NaAg2AlCl6 (R3)

NaAg2AlCl6 was built from NaAg2InCl6 (R3) by replacing In by Al.

Method
We optimised the atoms and lattice with plane-wave PBEsol in GPAW, keeping the symmetry. We then ran the hybrid HSE06 (VASP) and the hybrid DD-PBE0 (VASP) on the result.

Computing times, on virtual CPUs of a shared Intel Xeon server
Method | k-points | One run
PBEsol (GPAW) | 4×4×4 | 80 s on 2 CPUs
DD-PBE0 (VASP) | 3×3×3 | not given
HSE06 (VASP) | 3×3×3 | not given
One run is the wall time to compute the 10-atom cell from scratch, at fixed geometry with those k-points, plus any analysis of its bands, orbitals and charges, which differs between methods. One run of DD-PBE0 (VASP) leaves out the run for its permittivity.

DD-PBE0 is a dielectric-dependent global hybrid on PBE, whose share of exact exchange is 1/ε∞. By the cell's electronic permittivity in PBEsol, 1/ε∞ is 27.8%.

Structure
The crystal is trigonal (R3). Its primitive cell in fractional coordinates:
a, b, c = 6.936, 6.936, 6.936 Å; α, β, γ = 56.84°, 56.84°, 56.84°
Na 0.9983 0.9983 0.9983
Cl 0.1311 0.6982 0.4026
Cl 0.6982 0.4026 0.1311
Cl 0.4026 0.1311 0.6982
Cl 0.2634 0.5897 0.847
Cl 0.5897 0.847 0.2634
Cl 0.847 0.2634 0.5897
Ag 0.7954 0.7954 0.7954
Ag 0.2785 0.2785 0.2785
Al 0.4904 0.4904 0.4904

Na has 6 Cl at 2.72 to 2.82 Å; Al has 6 Cl at 2.33 to 2.34 Å; Ag has 6 Cl at 2.58 to 2.96 Å.

Stability
At 0 K, PBEsol finds no imaginary vibration at the zone centre.

Properties
Property | Method and value
Band gap (eV) | PBEsol gives 2.57, HSE06 gives 4.30, DD-PBE0 gives 5.26
Formation energy (eV/atom) | PBEsol gives −1.165
Volume per atom (Å³) | PBEsol gives 21.87
Bulk modulus (GPa) | PBEsol gives 35
Harmonic-mean electron mass (m_e) | PBEsol gives 0.330
Harmonic-mean hole mass (m_e) | PBEsol gives 2.84
Shear modulus (GPa) | PBEsol gives 10
Debye temperature from elasticity (K) | PBEsol gives 198

In PBEsol the gap is nearly direct; the valence edge is mainly Ag d and Cl p; the conduction edge is mainly Ag s and Cl s. The machine-learned potential MACE-MPA-0 has no result, as it relaxes the crystal to another structure.